Relaxed structures: In3GaP2As2

Shear strain was applied to In3GaP2As2 between [100] and [010]. The strain is the decrease of the right angle between them, in hundredths of a radian. Indices refer to the conventional cell of the ordered crystal (Amm2). On the tetragonal axes of the simpler crystal in which Ga and In aren't told apart, [010] is of the type <100> and [100] is of the type <100>. Only the atoms relaxed in the strained cells.

In3GaP2As2 (Amm2), relaxed in AM05 (Quantum ESPRESSO):
{"group": "Amm2", "cell": {"a": 4.152, "b": 8.338, "c": 11.791}, "sites": [["As", "4e", 0.5, 0.24, 0.5053], ["Ga", "2b", 0.5, 0, 0.6289], ["In", "2b", 0.5, 0, 0.1285], ["In", "4d", 0, 0.249, 0.8706], ["P", "2a", 0, 0, 0.2503], ["P", "2a", 0, 0, 0.7405]]}

In3GaP2As2 (Amm2), relaxed in r2SCAN-L (VASP):
{"group": "Amm2", "cell": {"a": 4.167, "b": 8.374, "c": 11.845}, "sites": [["As", "4e", 0.5, 0.2404, 0.5055], ["Ga", "2b", 0.5, 0, 0.6278], ["In", "2b", 0.5, 0, 0.1294], ["In", "4d", 0, 0.2484, 0.8706], ["P", "2a", 0, 0, 0.2511], ["P", "2a", 0, 0, 0.7395]]}

In3GaP2As2 (Amm2), relaxed in LDA (SIESTA):
{"group": "Amm2", "cell": {"a": 4.13, "b": 8.292, "c": 11.72}, "sites": [["As", "4e", 0.5, 0.2399, 0.5052], ["Ga", "2b", 0.5, 0, 0.6289], ["In", "2b", 0.5, 0, 0.1282], ["In", "4d", 0, 0.2489, 0.8708], ["P", "2a", 0, 0, 0.2503], ["P", "2a", 0, 0, 0.7405]]}

In3GaP2As2 (Amm2), +1.12% shear strain between [100] and [010], relaxed in HSE06 (our DFT code):
{"group": "C2", "cell": {"a": 8.353, "b": 11.814, "c": 4.16, "beta": 90.64}, "sites": [["As", "4c", 0.2402, 0.4948, 0.5002], ["Ga", "2b", 0, 0.3715, 0.5], ["In", "2b", 0, 0.8716, 0.5], ["In", "4c", 0.2492, 0.1291, 0.9998], ["P", "2a", 0, 0.2593, 0], ["P", "2a", 0, 0.7497, 0]]}

In3GaP2As2 (Amm2), +1.12% shear strain between [100] and [010], relaxed in PBEsol (our DFT code):
{"group": "C2", "cell": {"a": 8.322, "b": 11.767, "c": 4.144, "beta": 90.64}, "sites": [["As", "4c", 0.2398, 0.4946, 0.5003], ["Ga", "2b", 0, 0.3711, 0.5], ["In", "2b", 0, 0.8717, 0.5], ["In", "4c", 0.2488, 0.1293, 0.9997], ["P", "2a", 0, 0.2597, 0], ["P", "2a", 0, 0.7497, 0]]}

In3GaP2As2 (Amm2), +1.12% shear strain between [100] and [010], relaxed in r2SCAN (our DFT code):
{"group": "C2", "cell": {"a": 8.352, "b": 11.814, "c": 4.159, "beta": 90.64}, "sites": [["As", "4c", 0.2398, 0.4945, 0.5003], ["Ga", "2b", 0, 0.3716, 0.5], ["In", "2b", 0, 0.8717, 0.5], ["In", "4c", 0.2491, 0.1291, 0.9998], ["P", "2a", 0, 0.2598, 0], ["P", "2a", 0, 0.7497, 0]]}

In3GaP2As2 (Amm2), +1.12% shear strain between [100] and [010], relaxed in r2SCAN-L (VASP):
{"group": "C2", "cell": {"a": 8.373, "b": 11.847, "c": 4.167, "beta": 90.64}, "sites": [["As", "4c", 0.2405, 0.4945, 0.501], ["Ga", "2b", 0, 0.3723, 0.5], ["In", "2b", 0, 0.8705, 0.5], ["In", "4c", 0.2483, 0.1294, 0.9989], ["P", "2a", 0, 0.2605, 0], ["P", "2a", 0, 0.7489, 0]]}

In3GaP2As2 (Amm2), +1.12% shear strain between [100] and [010], relaxed in LDA (SIESTA):
{"group": "C2", "cell": {"a": 8.291, "b": 11.72, "c": 4.13, "beta": 90.64}, "sites": [["As", "4c", 0.2399, 0.4948, 0.5002], ["Ga", "2b", 0, 0.3711, 0.5], ["In", "2b", 0, 0.8718, 0.5], ["In", "4c", 0.2489, 0.1292, 0.9997], ["P", "2a", 0, 0.2595, 0], ["P", "2a", 0, 0.7497, 0]]}

In3GaP2As2 (Amm2), +2.25% shear strain between [100] and [010], relaxed in HSE06 (our DFT code):
{"group": "C2", "cell": {"a": 8.353, "b": 11.814, "c": 4.16, "beta": 91.29}, "sites": [["As", "4c", 0.2402, 0.4948, 0.5005], ["Ga", "2b", 0, 0.3715, 0.5], ["In", "2b", 0, 0.8716, 0.5], ["In", "4c", 0.2492, 0.1291, 0.9996], ["P", "2a", 0, 0.2593, 0], ["P", "2a", 0, 0.7498, 0]]}

In3GaP2As2 (Amm2), +2.25% shear strain between [100] and [010], relaxed in PBEsol (our DFT code):
{"group": "C2", "cell": {"a": 8.322, "b": 11.767, "c": 4.144, "beta": 91.29}, "sites": [["As", "4c", 0.2398, 0.4946, 0.5005], ["Ga", "2b", 0, 0.3711, 0.5], ["In", "2b", 0, 0.8717, 0.5], ["In", "4c", 0.2488, 0.1293, 0.9995], ["P", "2a", 0, 0.2597, 0], ["P", "2a", 0, 0.7497, 0]]}

In3GaP2As2 (Amm2), +2.25% shear strain between [100] and [010], relaxed in r2SCAN (our DFT code):
{"group": "C2", "cell": {"a": 8.352, "b": 11.814, "c": 4.159, "beta": 91.29}, "sites": [["As", "4c", 0.2398, 0.4945, 0.5005], ["Ga", "2b", 0, 0.3716, 0.5], ["In", "2b", 0, 0.8717, 0.5], ["In", "4c", 0.2491, 0.1291, 0.9995], ["P", "2a", 0, 0.2597, 0], ["P", "2a", 0, 0.7497, 0]]}

In3GaP2As2 (Amm2), +2.25% shear strain between [100] and [010], relaxed in r2SCAN-L (VASP):
{"group": "C2", "cell": {"a": 8.374, "b": 11.847, "c": 4.167, "beta": 91.29}, "sites": [["As", "4c", 0.2405, 0.4945, 0.5016], ["Ga", "2b", 0, 0.3724, 0.5], ["In", "2b", 0, 0.8705, 0.5], ["In", "4c", 0.2483, 0.1294, 0.9983], ["P", "2a", 0, 0.2605, 0], ["P", "2a", 0, 0.7489, 0]]}

In3GaP2As2 (Amm2), +2.25% shear strain between [100] and [010], relaxed in LDA (SIESTA):
{"group": "C2", "cell": {"a": 8.292, "b": 11.72, "c": 4.13, "beta": 91.29}, "sites": [["As", "4c", 0.2399, 0.4948, 0.5004], ["Ga", "2b", 0, 0.3711, 0.5], ["In", "2b", 0, 0.8718, 0.5], ["In", "4c", 0.2489, 0.1292, 0.9996], ["P", "2a", 0, 0.2595, 0], ["P", "2a", 0, 0.7497, 0]]}

In3GaP2As2 (Amm2), +3.38% shear strain between [100] and [010], relaxed in HSE06 (our DFT code):
{"group": "C2", "cell": {"a": 8.354, "b": 11.814, "c": 4.161, "beta": 91.94}, "sites": [["As", "4c", 0.2402, 0.4948, 0.5007], ["Ga", "2b", 0, 0.3715, 0.5], ["In", "2b", 0, 0.8716, 0.5], ["In", "4c", 0.2492, 0.1291, 0.9993], ["P", "2a", 0, 0.2593, 0], ["P", "2a", 0, 0.7498, 0]]}

In3GaP2As2 (Amm2), +3.38% shear strain between [100] and [010], relaxed in PBEsol (our DFT code):
{"group": "C2", "cell": {"a": 8.323, "b": 11.767, "c": 4.144, "beta": 91.94}, "sites": [["As", "4c", 0.2398, 0.4946, 0.5008], ["Ga", "2b", 0, 0.3711, 0.5], ["In", "2b", 0, 0.8717, 0.5], ["In", "4c", 0.2488, 0.1293, 0.9992], ["P", "2a", 0, 0.2597, 0], ["P", "2a", 0, 0.7497, 0]]}

In3GaP2As2 (Amm2), +3.38% shear strain between [100] and [010], relaxed in r2SCAN (our DFT code):
{"group": "C2", "cell": {"a": 8.353, "b": 11.814, "c": 4.159, "beta": 91.94}, "sites": [["As", "4c", 0.2398, 0.4945, 0.5008], ["Ga", "2b", 0, 0.3716, 0.5], ["In", "2b", 0, 0.8717, 0.5], ["In", "4c", 0.2491, 0.1291, 0.9993], ["P", "2a", 0, 0.2597, 0], ["P", "2a", 0, 0.7497, 0]]}

In3GaP2As2 (Amm2), +3.38% shear strain between [100] and [010], relaxed in AM05 (Quantum ESPRESSO):
{"group": "C2", "cell": {"a": 8.339, "b": 11.792, "c": 4.152, "beta": 91.94}, "sites": [["As", "4c", 0.24, 0.4947, 0.5006], ["Ga", "2b", 0, 0.3711, 0.5], ["In", "2b", 0, 0.8715, 0.5], ["In", "4c", 0.2489, 0.1294, 0.9994], ["P", "2a", 0, 0.2595, 0], ["P", "2a", 0, 0.7497, 0]]}

In3GaP2As2 (Amm2), +3.38% shear strain between [100] and [010], relaxed in r2SCAN-L (VASP):
{"group": "C2", "cell": {"a": 8.374, "b": 11.847, "c": 4.168, "beta": 91.94}, "sites": [["As", "4c", 0.2406, 0.4945, 0.502], ["Ga", "2b", 0, 0.3725, 0.5], ["In", "2b", 0, 0.8704, 0.5], ["In", "4c", 0.2482, 0.1294, 0.9978], ["P", "2a", 0, 0.2606, 0], ["P", "2a", 0, 0.7488, 0]]}

In3GaP2As2 (Amm2), +3.38% shear strain between [100] and [010], relaxed in LDA (SIESTA):
{"group": "C2", "cell": {"a": 8.292, "b": 11.72, "c": 4.13, "beta": 91.94}, "sites": [["As", "4c", 0.2399, 0.4948, 0.5005], ["Ga", "2b", 0, 0.3711, 0.5], ["In", "2b", 0, 0.8718, 0.5], ["In", "4c", 0.2489, 0.1292, 0.9994], ["P", "2a", 0, 0.2595, 0], ["P", "2a", 0, 0.7497, 0]]}
